Computed properties of SrAuNiZn (R3m)

SrAuNiZn was derived from SrIrNiZn (R3m) by replacing Ir by Au.

Structure relaxed by r2SCAN in our DFT code. Relaxed separately: PBEsol (our DFT code).

Computing times, on virtual CPUs of a shared AMD EPYC server
Method | k-points | One run
r2SCAN (our DFT code) | 11×11×11 | 1.7 min on 1 CPU
PBEsol (our DFT code) | 11×11×11 | 71 s on 1 CPU
MS2 (VASP) | 11×11×11 | not given
HSE06 (our DFT code) | 9×9×9 | 55 s on 6 CPUs
HISS+SOC (our DFT code) | 9×9×9 | 4.7 min on 16 CPUs
One run is the wall time to compute the 4-atom cell from scratch, at fixed geometry with those k-points, plus any analysis of its bands, orbitals and charges, which differs between methods.

The properties listed below are for a state with no moment on Ni. The plasma energy is the unscreened one, from the bands' slopes on the Fermi surface, which was sampled on a fine grid of its own, and not on the k-mesh. It is not the plasmon's energy, which is shifted by transitions between bands. Among metals that have been measured, Drude fits to optical data mostly come within 10% of such values for simple and noble metals. They are up to about 40% lower for transition metals and their compounds, and lower still for strongly correlated ones. The mean over directions is a root mean square, and can be far from the value in any one direction: here the values in the basal plane and along c differ by a factor of up to 2.1. Spin-orbit coupling can matter with Au: in tests on metals with 5d elements, it lowered the plasma energy by 5% typically and 17% at most. The resistivity is only the part that phonons cause in a perfect, ordered crystal, by the Boltzmann equation with harmonic phonons and no thermal expansion. In tests, half of 74 compounds measured 1.1 to 2 times r2SCAN's value, or 1.2 to 2.1 times PBEsol's, in part from their defects. A quarter measured more, carbides often several times as much, and a few about a third less than was computed. Spin-orbit coupling is left out, and can matter with Au: in tests with Ta, W, Re, Ir and Pt, leaving it out put the resistivity 4 to 36% low. With a mean free path under about 3 nm a real metal's resistivity begins to saturate. That is left out, and may be why PBEsol puts titanium's and vanadium's about 25% high. Vanadium's is 60% high in r2SCAN, which makes its coupling too strong. The mean over directions is the inverse of the mean conductivity, and is near a polycrystal's value.

Method | Formation energy (eV/atom) | Volume per atom (Å³) | Resistivity from phonons at 300 K (mean over directions), in μΩ cm | Drude plasma energy (mean over directions), in eV
r2SCAN | −0.313 | 21.72 | 71.7 | 4.41
PBEsol | −0.287 | 21.16 | 38.3 | 4.52

It has no band gap in r2SCAN. It has none in HSE06 or HISS+SOC either. With denser meshes of phonons and over the Fermi surface, r2SCAN gives a resistivity from phonons at 300 K (mean over directions) of 57.4 μΩ cm.

At 0 K, r2SCAN finds no imaginary vibration in a supercell of 256 atoms.

The crystal is trigonal (R3m). Its primitive cell in extended XYZ format, in Å:
4
Lattice="2.1889 3.7913 0 -2.1889 3.7913 0 0 -2.5275 5.234" pbc="T T T"
Ni 0 5.055 2.283
Zn 0 0 2.986
Sr 0 5.055 5.226
Au 0 2.528 2.435